Relaxed structures: CdZn7S6Te2

In CdZn7S6Te2, one Te atom in 4 (next to 1 Cd and 3 Zn) was replaced by Se, Sb or Bi. All runs used one cell of 32 atoms, in which the atoms and the lattice relaxed.

CdZn7S6Te2 (Cm), relaxed in r2SCAN+D4:
{"group": "Cm", "cell": {"a": 13.661, "b": 7.953, "c": 6.508, "beta": 90.29}, "sites": [["Cd", "2a", 0.3482, 0, 0.0184], ["S", "2a", 0.3365, 0.5, 0.3744], ["S", "2a", 0.3381, 0, 0.4048], ["S", "4b", 0.0797, 0.2503, 0.3713], ["S", "4b", 0.418, 0.2653, 0.8689], ["Te", "2a", 0.1624, 0, 0.8642], ["Te", "2a", 0.1659, 0.5, 0.868], ["Zn", "2a", 0.1656, 0, 0.4654], ["Zn", "2a", 0.1666, 0.5, 0.466], ["Zn", "2a", 0.3434, 0.5, 0.0132], ["Zn", "4b", 0.0711, 0.2492, 0.0153], ["Zn", "4b", 0.4178, 0.255, 0.5073]]}

CdZn7S6Te2 (Cm), relaxed in HSE06:
{"group": "Cm", "cell": {"a": 13.818, "b": 8.025, "c": 6.56, "beta": 90.25}, "sites": [["Cd", "2a", 0.3467, 0, 0.0164], ["S", "2a", 0.3367, 0.5, 0.375], ["S", "2a", 0.3378, 0, 0.4023], ["S", "4b", 0.0799, 0.2504, 0.3718], ["S", "4b", 0.4181, 0.2638, 0.8702], ["Te", "2a", 0.1621, 0, 0.8646], ["Te", "2a", 0.1663, 0.5, 0.8688], ["Zn", "2a", 0.1658, 0, 0.4656], ["Zn", "2a", 0.1669, 0.5, 0.4663], ["Zn", "2a", 0.3436, 0.5, 0.0126], ["Zn", "4b", 0.0712, 0.2495, 0.0151], ["Zn", "4b", 0.4178, 0.2543, 0.5072]]}

Se substituting for Te (next to 1 Cd and 3 Zn) in CdZn7S6Te2 (Cm), 1 in 4, relaxed in r2SCAN:
32
Lattice="0 7.9365 0 -6.8227 -3.9682 6.4861 6.8452 -3.9682 6.51" pbc="T T T"
Zn -1.105 -1.939 3.206
Zn -1.105 1.939 3.206
Zn 2.269 0 3.459
Zn 2.276 3.968 3.496
S -2.225 3.968 3.819
S 1.106 -1.972 4.124
S -2.222 0 4.072
S 1.106 1.972 4.124
Cd -2.054 3.968 6.344
Zn -5.858 -1.987 6.361
Zn -2.129 0 6.427
Zn -5.858 1.987 6.361
Zn 4.72 3.968 6.425
Zn 1.041 -1.9 6.459
Cd 4.626 0 6.459
Zn 1.041 1.9 6.459
S -1.08 -1.864 7.349
S -1.08 1.864 7.349
Te -4.598 -3.968 7.352
Te 2.296 -3.968 7.354
S 5.719 -2.086 7.354
Te -4.559 0 7.354
Se 2.196 0 7.384
S 5.719 2.086 7.354
Zn -1.118 -1.956 9.704
Zn -1.118 1.956 9.704
Zn 2.27 0 9.845
Zn 2.305 -3.968 9.965
S -2.215 -3.968 10.407
S 1.116 -5.96 10.549
S 1.116 -1.977 10.549
S -2.216 0 10.56

Se substituting for Te (next to 1 Cd and 3 Zn) in CdZn7S6Te2 (Cm), 1 in 4, relaxed in PBEsol:
32
Lattice="0 7.8776 0 -6.777 -3.9388 6.4442 6.7948 -3.9388 6.4631" pbc="T T T"
Zn -1.097 -1.925 3.186
Zn -1.097 1.925 3.186
Zn 2.253 0 3.441
Zn 2.261 3.939 3.476
S -2.209 3.939 3.797
S -2.206 0 4.042
S 1.097 -1.958 4.093
S 1.097 1.958 4.093
Zn -5.822 -1.969 6.317
Zn -5.822 1.969 6.317
Cd -2.048 3.939 6.3
Zn 1.029 -1.888 6.413
Zn -2.114 0 6.38
Cd 4.59 0 6.409
Zn 1.029 1.888 6.413
Zn 4.688 3.939 6.375
Te -4.57 -3.939 7.307
Te 2.282 -3.939 7.303
S 5.674 -2.066 7.303
S -1.08 -1.855 7.298
Te -4.525 0 7.308
Se 2.18 0 7.336
S -1.08 1.855 7.298
S 5.674 2.066 7.303
Zn -1.114 -1.943 9.638
Zn -1.114 1.943 9.638
Zn 2.253 0 9.785
Zn 2.288 -3.939 9.899
S -2.202 -3.939 10.338
S 1.105 -5.915 10.473
S 1.105 -1.963 10.473
S -2.202 0 10.485

Se substituting for Te (next to 1 Cd and 3 Zn) in CdZn7S6Te2 (Cm), 1 in 4, relaxed in r2SCAN+D4:
32
Lattice="0 7.9043 0 -6.7927 -3.9521 6.4624 6.8159 -3.9521 6.487" pbc="T T T"
Zn -1.099 -1.93 3.194
Zn -1.099 1.93 3.194
Zn 2.26 0 3.449
Zn 2.266 3.952 3.486
S -2.214 3.952 3.802
S 1.101 -1.964 4.109
S -2.213 0 4.058
S 1.101 1.964 4.109
Zn -5.833 -1.98 6.337
Zn -5.833 1.98 6.337
Cd -2.039 3.952 6.316
Zn 1.037 -1.891 6.435
Zn -2.122 0 6.403
Cd 4.609 0 6.434
Zn 1.037 1.891 6.435
Zn 4.698 3.952 6.4
Te -4.574 -3.952 7.326
Te 2.285 -3.952 7.33
S 5.694 -2.078 7.33
S -1.077 -1.856 7.324
Te -4.541 0 7.33
S -1.077 1.856 7.324
S 5.694 2.078 7.33
Se 2.188 0 7.36
Zn -1.113 -1.948 9.669
Zn -1.113 1.948 9.669
Zn 2.262 0 9.812
Zn 2.296 -3.952 9.932
S -2.203 -3.952 10.368
S 1.112 -5.936 10.511
S 1.112 -1.968 10.511
S -2.206 0 10.521

Se substituting for Te (next to 1 Cd and 3 Zn) in CdZn7S6Te2 (Cm), 1 in 4, relaxed in HSE06:
32
Lattice="0 7.9777 0 -6.8715 -3.9888 6.5166 6.8904 -3.9888 6.5366" pbc="T T T"
Zn -1.115 -1.954 3.221
Zn -1.115 1.954 3.221
Zn 2.284 0 3.475
Zn 2.293 3.989 3.512
S -2.243 3.989 3.853
S 1.113 -1.983 4.138
S -2.238 0 4.086
S 1.113 1.983 4.138
Zn -5.898 -1.993 6.392
Zn -5.898 1.993 6.392
Cd -2.087 3.989 6.384
Zn 1.048 -1.912 6.488
Zn -2.141 0 6.456
Cd 4.648 0 6.49
Zn 1.048 1.912 6.488
Zn 4.753 3.989 6.455
Te -4.635 -3.989 7.385
Te 2.315 -3.989 7.383
S 5.756 -2.086 7.379
S -1.091 -1.884 7.374
Te -4.585 0 7.385
Se 2.213 0 7.412
S -1.091 1.884 7.374
S 5.756 2.086 7.379
Zn -1.13 -1.969 9.747
Zn -1.13 1.969 9.747
Zn 2.286 0 9.889
Zn 2.32 -3.989 10.008
S -2.236 -3.989 10.463
S 1.121 -5.99 10.592
S 1.121 -1.988 10.592
S -2.234 0 10.604

Sb substituting for Te (next to 1 Cd and 3 Zn) in CdZn7S6Te2 (Cm), 1 in 4, spin-polarized, relaxed in r2SCAN:
32
Lattice="0 7.7792 0 -6.9498 -3.8896 6.5681 6.98 -3.8896 6.5999" pbc="T T T"
Zn -1.145 1.918 3.231
Zn -1.145 5.862 3.231
Zn 2.326 0 3.55
Zn 2.337 3.89 3.544
S -2.265 3.89 3.937
S 1.089 -1.951 4.132
S -2.294 0 4.118
S 1.089 1.951 4.132
Cd -2.097 3.89 6.434
Zn -5.985 -1.95 6.452
Zn 0.979 -1.857 6.458
Zn -2.146 0 6.477
Cd 4.798 0 6.46
Zn 0.979 1.857 6.458
Zn -5.985 1.95 6.452
Zn 4.808 3.89 6.521
Te -4.635 -3.89 7.486
Te 2.346 -3.89 7.452
S 5.894 -2.062 7.47
S -1.1 -1.831 7.456
Te -4.578 0 7.463
Sb 2.349 0 7.509
S -1.1 1.831 7.456
S 5.894 2.062 7.47
Zn -1.12 -1.909 9.827
Zn -1.12 1.909 9.827
Zn 2.315 0 10.046
Zn 2.338 -3.89 10.101
S -2.249 -3.89 10.487
S 1.104 -5.824 10.749
S 1.104 -1.955 10.749
S -2.274 0 10.72

Sb substituting for Te (next to 1 Cd and 3 Zn) in CdZn7S6Te2 (Cm), 1 in 4, spin-polarized, relaxed in PBEsol:
32
Lattice="0 7.7157 0 -6.9012 -3.8578 6.5287 6.922 -3.8578 6.5506" pbc="T T T"
Zn -1.139 1.902 3.21
Zn -1.139 5.814 3.21
Zn 2.308 0 3.53
Zn 2.32 3.858 3.518
S -2.252 3.858 3.917
S 1.077 -1.935 4.099
S -2.279 0 4.088
S 1.077 1.935 4.099
Zn -5.946 -1.931 6.412
Zn 0.963 -1.843 6.407
Zn -2.136 0 6.429
Cd 4.761 0 6.405
Zn 0.963 1.843 6.407
Zn -5.946 1.931 6.412
Cd -2.089 3.858 6.395
Zn 4.763 3.858 6.468
Te -4.604 -3.858 7.444
Te 2.323 -3.858 7.401
S 5.837 -2.042 7.416
S -1.098 -1.817 7.408
Te -4.545 0 7.419
S -1.098 1.817 7.408
S 5.837 2.042 7.416
Sb 2.332 0 7.467
Zn -1.115 -1.891 9.762
Zn -1.115 1.891 9.762
Zn 2.317 -3.858 10.032
Zn 2.296 0 9.995
S -2.237 -3.858 10.418
S -2.263 0 10.647
S 1.09 -5.777 10.673
S 1.09 -1.939 10.673

Sb substituting for Te (next to 1 Cd and 3 Zn) in CdZn7S6Te2 (Cm), 1 in 4, spin-polarized, relaxed in r2SCAN+D4:
32
Lattice="0 7.7445 0 -6.9185 -3.8722 6.5457 6.9472 -3.8722 6.5759" pbc="T T T"
Zn -1.141 1.908 3.219
Zn -1.141 5.836 3.219
Zn 2.316 0 3.538
Zn 2.327 3.872 3.533
S -2.256 3.872 3.923
S 1.082 -1.942 4.116
S -2.285 0 4.104
S 1.082 1.942 4.116
Zn -5.958 -1.941 6.43
Zn 0.973 -1.847 6.432
Cd 4.78 0 6.43
Zn 0.973 1.847 6.432
Zn -5.958 1.941 6.43
Cd -2.084 3.872 6.41
Zn -2.14 0 6.452
Zn 4.781 3.872 6.495
Te 2.331 -3.872 7.427
S 5.864 -2.054 7.444
S -1.096 -1.821 7.433
Te -4.56 0 7.441
S -1.096 1.821 7.433
S 5.864 2.054 7.444
Te -4.612 -3.872 7.462
Sb 2.341 0 7.487
Zn -1.114 -1.898 9.792
Zn -1.114 1.898 9.792
Zn 2.306 0 10.017
Zn 2.328 -3.872 10.066
S -2.238 -3.872 10.446
S 1.098 -5.798 10.711
S 1.098 -1.946 10.711
S -2.265 0 10.683

Bi substituting for Te (next to 1 Cd and 3 Zn) in CdZn7S6Te2 (Cm), 1 in 4, relaxed in r2SCAN:
32
Lattice="0 7.8799 0 -6.8892 -3.94 6.574 6.9236 -3.94 6.6105" pbc="T T T"
Zn -1.143 1.945 3.233
Zn -1.143 5.935 3.233
Zn 2.301 0 3.525
Zn 2.327 3.94 3.508
S -2.224 3.94 3.971
S 1.093 -1.982 4.114
S -2.262 0 4.117
S 1.093 1.982 4.114
Zn 0.964 -1.943 6.422
Cd 4.818 0 6.423
Zn 0.964 1.943 6.422
Zn -5.909 -1.962 6.491
Zn -2.142 0 6.483
Zn -5.909 1.962 6.491
Cd -2.094 3.94 6.487
Zn 4.777 3.94 6.525
Te -4.64 -3.94 7.486
Te 2.319 -3.94 7.472
S 5.815 -2.084 7.478
S -1.094 -1.846 7.459
Te -4.558 0 7.458
S -1.094 1.846 7.459
S 5.815 2.084 7.478
Bi 2.308 0 7.556
Zn -1.096 -1.926 9.836
Zn -1.096 1.926 9.836
Zn 2.316 -3.94 10.135
Zn 2.311 0 10.167
S -2.211 -3.94 10.471
S -2.235 0 10.727
S 1.108 -5.893 10.781
S 1.108 -1.987 10.781

Bi substituting for Te (next to 1 Cd and 3 Zn) in CdZn7S6Te2 (Cm), 1 in 4, relaxed in PBEsol:
32
Lattice="0 7.8131 0 -6.8443 -3.9066 6.5348 6.8714 -3.9066 6.5637" pbc="T T T"
Zn -1.138 1.929 3.211
Zn -1.138 5.884 3.211
Zn 2.285 0 3.515
Zn 2.312 3.907 3.486
S -2.213 3.907 3.95
S 1.081 -1.968 4.081
S -2.248 0 4.087
S 1.081 1.968 4.081
Zn -5.875 -1.942 6.448
Zn 0.95 -1.931 6.374
Zn -2.124 0 6.433
Cd 4.779 0 6.376
Zn -5.875 1.942 6.448
Zn 0.95 1.931 6.374
Cd -2.084 3.907 6.445
Zn 4.739 3.907 6.475
Te -4.61 -3.907 7.448
Te 2.304 -3.907 7.425
S 5.768 -2.063 7.426
S -1.092 -1.833 7.413
Te -4.52 0 7.413
S -1.092 1.833 7.413
S 5.768 2.063 7.426
Bi 2.288 0 7.51
Zn -1.094 -1.909 9.772
Zn -1.094 1.909 9.772
Zn 2.298 -3.907 10.068
Zn 2.291 0 10.113
S -2.201 -3.907 10.407
S 1.095 -5.843 10.708
S 1.095 -1.971 10.708
S -2.225 0 10.656

Bi substituting for Te (next to 1 Cd and 3 Zn) in CdZn7S6Te2 (Cm), 1 in 4, relaxed in r2SCAN+D4:
32
Lattice="0 7.8406 0 -6.8636 -3.9203 6.5508 6.898 -3.9203 6.5872" pbc="T T T"
Zn -1.14 1.934 3.221
Zn -1.14 5.907 3.221
Zn 2.293 0 3.516
Zn 2.318 3.92 3.499
S -2.217 3.92 3.956
S 1.086 -1.972 4.099
S -2.256 0 4.102
S 1.086 1.972 4.099
Zn 0.96 -1.929 6.399
Cd 4.808 0 6.394
Zn 0.96 1.929 6.399
Zn -5.889 -1.954 6.466
Zn -2.136 0 6.457
Zn -5.889 1.954 6.466
Cd -2.081 3.92 6.461
Zn 4.757 3.92 6.499
Te 2.309 -3.92 7.446
S -1.09 -1.834 7.435
Te -4.54 0 7.435
S -1.09 1.834 7.435
Te -4.618 -3.92 7.462
S 5.794 -2.076 7.454
Bi 2.31 0 7.53
S 5.794 2.076 7.454
Zn -1.093 -1.914 9.8
Zn -1.093 1.914 9.8
Zn 2.307 -3.92 10.099
Zn 2.302 0 10.134
S -2.203 -3.92 10.431
S 1.102 -5.864 10.742
S 1.102 -1.977 10.742
S -2.229 0 10.69

Bi substituting for Te (next to 1 Cd and 3 Zn) in CdZn7S6Te2 (Cm), 1 in 4, relaxed in HSE06:
32
Lattice="0 7.8739 0 -6.9865 -3.937 6.6073 7.0123 -3.937 6.6344" pbc="T T T"
Zn -1.163 1.945 3.243
Zn -1.163 5.929 3.243
Zn 2.34 0 3.539
Zn 2.357 3.937 3.525
S -2.264 3.937 3.997
S 1.098 -1.977 4.129
S -2.304 0 4.133
S 1.098 1.977 4.129
Zn 0.935 -1.918 6.445
Zn 0.935 1.918 6.445
Zn -5.986 -1.966 6.528
Zn -2.186 0 6.516
Cd 4.882 0 6.461
Zn -5.986 1.966 6.528
Cd -2.151 3.937 6.515
Zn 4.85 3.937 6.546
Te -4.689 -3.937 7.522
Te 2.36 -3.937 7.494
S 5.908 -2.081 7.499
S -1.12 -1.856 7.489
Te -4.614 0 7.494
S -1.12 1.856 7.489
S 5.908 2.081 7.499
Bi 2.385 0 7.59
Zn -1.12 -1.93 9.883
Zn -1.12 1.93 9.883
Zn 2.343 -3.937 10.179
Zn 2.331 0 10.217
S -2.251 -3.937 10.534
S 1.111 -5.888 10.822
S 1.111 -1.986 10.822
S -2.279 0 10.77
